Relaxed structures: Al4Zr2C5

In Al4Zr2C5, one Zr atom in 6 was replaced by Na or Mo. All runs used one cell of 33 atoms, in which the atoms and the lattice relaxed.

Na substituting for Zr in Al4Zr2C5 (R-3m), 1 in 6, relaxed in r2SCAN:
33
Lattice="-5.0384 -2.9088 0.0001 0 -5.8176 0.0001 0 -1.9395 13.6258" pbc="T T T"
Na -1.679 -2.909 0.02
C -4.933 -6.848 1.42
C -1.679 -6.666 1.42
C -3.464 -3.939 1.42
Zr -3.342 -7.766 2.656
Zr -1.679 -4.829 2.659
Zr -0.017 -1.949 2.656
C -3.358 -5.817 4.111
C -0.001 -5.817 4.111
C -1.679 -2.909 4.095
Al -5.02 -6.794 4.971
Al -1.679 -6.773 4.971
Al -3.377 -3.885 4.971
C -5.035 -6.784 6.919
C -1.679 -6.794 6.919
C -3.363 -3.876 6.919
Al -3.353 -5.814 7.249
Al -0.006 -5.814 7.249
Al -1.679 -2.916 7.249
Al -5.028 -6.781 9.102
Al -1.679 -6.8 9.102
Al -3.369 -3.873 9.102
C -3.347 -5.811 9.391
C -0.012 -5.811 9.391
C -1.679 -2.923 9.391
Al -3.305 -5.787 11.36
Al -0.054 -5.787 11.36
Al -1.679 -2.972 11.359
C -1.679 -6.87 12.162
C -4.967 -6.747 12.162
C -3.43 -3.838 12.162
Zr -3.359 -7.757 13.567
Zr 0 -1.939 13.567

Na substituting for Zr in Al4Zr2C5 (R-3m), 1 in 6, relaxed in PBEsol:
33
Lattice="-5.0254 -2.9013 0.0001 0 -5.8025 0.0002 0 -1.9347 13.553" pbc="T T T"
Na -1.675 -2.901 0.033
C -4.921 -6.829 1.406
C -1.675 -6.649 1.406
C -3.455 -3.928 1.406
Zr -3.332 -7.747 2.638
Zr -1.675 -4.815 2.64
Zr -0.018 -1.944 2.638
C -1.675 -2.902 4.046
C -3.349 -5.802 4.062
C -0.001 -5.802 4.062
Al -5.007 -6.777 4.923
Al -1.675 -6.755 4.923
Al -3.368 -3.875 4.923
C -5.022 -6.767 6.874
C -1.675 -6.777 6.874
C -3.354 -3.865 6.874
Al -3.344 -5.799 7.201
Al -0.006 -5.799 7.201
Al -1.675 -2.909 7.201
Al -5.015 -6.764 9.067
Al -1.675 -6.783 9.067
Al -3.361 -3.862 9.067
C -3.338 -5.796 9.349
C -0.012 -5.796 9.349
C -1.675 -2.916 9.349
Al -3.293 -5.77 11.322
Al -0.057 -5.77 11.322
Al -1.675 -2.968 11.322
C -1.675 -6.851 12.118
C -4.956 -6.73 12.118
C -3.42 -3.829 12.117
Zr -3.35 -7.737 13.506
Zr 0 -1.934 13.505

Na substituting for Zr in Al4Zr2C5 (R-3m), 1 in 6, relaxed in HSE06:
33
Lattice="-5.0295 -2.9036 0.0001 0 -5.8073 0.0001 0 -1.936 13.5828" pbc="T T T"
Na -1.676 -2.904 0.023
C -4.925 -6.835 1.419
C -1.676 -6.655 1.419
C -3.458 -3.931 1.419
Zr -3.335 -7.753 2.645
Zr -1.676 -4.819 2.647
Zr -0.018 -1.946 2.645
C -3.352 -5.807 4.075
C -0.001 -5.807 4.075
C -1.676 -2.904 4.058
Al -5.01 -6.782 4.949
Al -1.676 -6.761 4.949
Al -3.372 -3.879 4.949
C -5.025 -6.772 6.89
C -1.676 -6.782 6.89
C -3.357 -3.869 6.89
Al -3.347 -5.804 7.227
Al -0.006 -5.804 7.227
Al -1.676 -2.911 7.226
Al -5.019 -6.769 9.078
Al -1.676 -6.788 9.078
Al -3.364 -3.866 9.078
C -3.341 -5.801 9.367
C -0.012 -5.801 9.367
C -1.676 -2.918 9.367
Al -3.298 -5.776 11.331
Al -0.055 -5.776 11.331
Al -1.676 -2.968 11.331
C -1.676 -6.861 12.144
C -4.955 -6.733 12.143
C -3.427 -3.829 12.143
Zr -3.353 -7.743 13.52
Zr 0 -1.936 13.52

Mo substituting for Zr in Al4Zr2C5 (R-3m), 1 in 6, relaxed in r2SCAN:
33
Lattice="-4.9823 -2.8766 0 0 -5.7531 -0.0001 0 -1.9176 13.6372" pbc="T T T"
Mo -1.661 -2.876 0.246
C -1.661 -6.796 1.303
C -3.249 -3.793 1.303
C -0.073 -3.793 1.303
Zr -3.336 -7.663 2.677
Zr -4.968 -4.786 2.677
Zr -1.661 -4.811 2.677
C -3.321 -5.753 4.081
C 0 -5.753 4.081
C -1.661 -2.877 4.087
Al -1.661 -6.729 4.985
Al -3.308 -3.827 4.985
Al -0.014 -3.827 4.985
C -4.981 -6.712 6.919
C -1.661 -6.713 6.919
C -3.323 -3.835 6.919
Al -3.32 -5.752 7.246
Al -0.001 -5.752 7.246
Al -1.661 -2.878 7.247
Al -4.978 -6.71 9.086
Al -1.661 -6.715 9.086
Al -3.326 -3.834 9.086
C -3.319 -5.752 9.421
C -0.002 -5.752 9.421
C -1.661 -2.879 9.419
Al -3.27 -5.723 11.351
Al -0.052 -5.723 11.351
Al -1.661 -2.936 11.35
C -1.661 -6.701 12.256
C -3.312 -3.841 12.256
C -0.01 -3.841 12.256
Zr -3.321 -7.671 13.565
Zr 0 -1.918 13.565

Mo substituting for Zr in Al4Zr2C5 (R-3m), 1 in 6, relaxed in PBEsol:
33
Lattice="-4.9654 -2.8668 0 0 -5.7337 -0.0001 0 -1.911 13.5749" pbc="T T T"
Mo -1.655 -2.867 0.227
C -1.655 -6.767 1.296
C -3.243 -3.784 1.296
C -0.067 -3.784 1.296
Zr -3.323 -7.637 2.65
Zr -4.952 -4.77 2.65
Zr -1.655 -4.793 2.651
C -3.31 -5.734 4.044
C 0 -5.734 4.044
C -1.655 -2.867 4.046
Al -1.655 -6.705 4.938
Al -3.297 -3.814 4.937
Al -0.013 -3.814 4.937
C -4.965 -6.689 6.879
C -1.655 -6.689 6.879
C -3.311 -3.822 6.879
Al -3.309 -5.733 7.201
Al -0.001 -5.733 7.201
Al -1.655 -2.868 7.202
Al -4.962 -6.688 9.056
Al -1.655 -6.691 9.056
Al -3.313 -3.821 9.056
C -3.309 -5.733 9.386
C -0.001 -5.733 9.386
C -1.655 -2.868 9.385
Al -3.266 -5.708 11.324
Al -0.045 -5.708 11.324
Al -1.655 -2.918 11.323
C -1.655 -6.673 12.224
C -3.295 -3.831 12.224
C -0.015 -3.831 12.224
Zr -3.31 -7.645 13.528
Zr 0 -1.911 13.528

Mo substituting for Zr in Al4Zr2C5 (R-3m), 1 in 6, relaxed in HSE06:
33
Lattice="-4.9678 -2.8682 0 0 -5.7364 0 0 -1.9121 13.6037" pbc="T T T"
Mo -1.656 -2.868 0.257
C -1.656 -6.79 1.296
C -3.228 -3.776 1.297
C -0.084 -3.776 1.297
Zr -3.327 -7.64 2.673
Zr -4.953 -4.772 2.673
Zr -1.656 -4.797 2.673
C -3.312 -5.736 4.046
C 0 -5.736 4.046
C -1.656 -2.868 4.058
Al -1.656 -6.712 4.974
Al -3.296 -3.815 4.974
Al -0.016 -3.815 4.974
C -4.966 -6.692 6.896
C -1.656 -6.693 6.896
C -3.313 -3.824 6.896
Al -3.31 -5.736 7.226
Al -0.001 -5.736 7.226
Al -1.656 -2.87 7.228
Al -4.963 -6.691 9.067
Al -1.656 -6.696 9.067
Al -3.316 -3.822 9.067
C -3.31 -5.735 9.402
C -0.002 -5.735 9.402
C -1.656 -2.871 9.401
Al -3.258 -5.705 11.321
Al -0.054 -5.705 11.321
Al -1.656 -2.931 11.32
C -1.656 -6.677 12.249
C -3.298 -3.832 12.249
C -0.014 -3.832 12.249
Zr -3.312 -7.648 13.526
Zr 0 -1.912 13.526
